Relaxed structures: KGaTe2

In KGaTe2, a fraction x of the Ga atoms was replaced by In. Every composition used one cell of 8 atoms with 2 of these sites, and the atoms and the lattice relaxed.

KGaTe2 (I-42d), relaxed in HSE06 (VASP):
{"group": "I-42d", "cell": {"a": 7.843, "c": 9.59}, "sites": [["Ga", "4b", 0, 0, 0.5], ["K", "4a", 0, 0, 0], ["Te", "8d", 0.1628, 0.75, 0.625]]}

KGaTe2 (I-42d), relaxed in PBEsol+D3(BJ) (VASP) (doubtful: it relaxed to a cell whose proportions differ from the given one's by over 8%):
{"group": "I-42d", "cell": {"a": 7.8, "c": 8.556}, "sites": [["Ga", "4b", 0, 0, 0.5], ["K", "4a", 0, 0, 0], ["Te", "8d", 0.1717, 0.75, 0.625]]}

KGaTe2 (I-42d), relaxed in M06-SX (VASP):
{"group": "I-42d", "cell": {"a": 7.927, "c": 9.057}, "sites": [["Ga", "4b", 0, 0, 0.5], ["K", "4a", 0, 0, 0], ["Te", "8d", 0.1637, 0.75, 0.625]]}

K2InGaTe4 (I-4), unstable to distortion according to a learned potential, relaxed in PBEsol (GPAW) (doubtful: two programs disagree under PBEsol):
{"group": "I-4", "cell": {"a": 7.967, "c": 9.338}, "sites": [["Ga", "2b", 0, 0, 0.5], ["In", "2d", 0, 0.5, 0.75], ["K", "2a", 0, 0, 0], ["K", "2c", 0, 0.5, 0.25], ["Te", "8g", 0.175, 0.7619, 0.6222]]}

K2InGaTe4 (I-4), unstable to distortion according to a learned potential, relaxed in r2SCAN (VASP) (doubtful: two programs disagree under PBEsol):
{"group": "I-4", "cell": {"a": 8.009, "c": 9.621}, "sites": [["Ga", "2b", 0, 0, 0.5], ["In", "2d", 0, 0.5, 0.75], ["K", "2a", 0, 0, 0], ["K", "2c", 0, 0.5, 0.25], ["Te", "8g", 0.1725, 0.763, 0.6226]]}

K2InGaTe4 (I-4), unstable to distortion according to a learned potential, relaxed in PBEsol+D3(BJ) (VASP) (doubtful: it relaxed to a cell whose proportions differ from the given one's by over 8%):
{"group": "I-4", "cell": {"a": 7.935, "c": 8.682}, "sites": [["Ga", "2b", 0, 0, 0.5], ["In", "2d", 0, 0.5, 0.75], ["K", "2a", 0, 0, 0], ["K", "2c", 0, 0.5, 0.25], ["Te", "8g", 0.1806, 0.7626, 0.6224]]}

K2InGaTe4 (I-4), unstable to distortion according to a learned potential, relaxed in LDA (SIESTA) (doubtful: it relaxed to a cell whose proportions differ from the given one's by over 8%):
{"group": "I-4", "cell": {"a": 7.92, "c": 9.015}, "sites": [["Ga", "2b", 0, 0, 0.5], ["In", "2d", 0, 0.5, 0.75], ["K", "2a", 0, 0, 0], ["K", "2c", 0, 0.5, 0.25], ["Te", "8g", 0.1808, 0.7625, 0.6225]]}

KInTe2 (I-42d), unstable to distortion according to a learned potential, relaxed in HSE06 (VASP) (doubtful: two programs disagree under PBEsol):
{"group": "I-42d", "cell": {"a": 8.06, "c": 10.223}, "sites": [["In", "4b", 0, 0, 0.5], ["K", "4a", 0, 0, 0], ["Te", "8d", 0.1803, 0.75, 0.625]]}

KInTe2 (I-42d), unstable to distortion according to a learned potential, relaxed in PBEsol (GPAW) (doubtful: two programs disagree under PBEsol):
{"group": "I-42d", "cell": {"a": 8.074, "c": 9.536}, "sites": [["In", "4b", 0, 0, 0.5], ["K", "4a", 0, 0, 0], ["Te", "8d", 0.1842, 0.75, 0.625]]}

KInTe2 (I-42d), unstable to distortion according to a learned potential, relaxed in r2SCAN (VASP) (doubtful: two programs disagree under PBEsol):
{"group": "I-42d", "cell": {"a": 8.127, "c": 9.867}, "sites": [["In", "4b", 0, 0, 0.5], ["K", "4a", 0, 0, 0], ["Te", "8d", 0.1821, 0.75, 0.625]]}
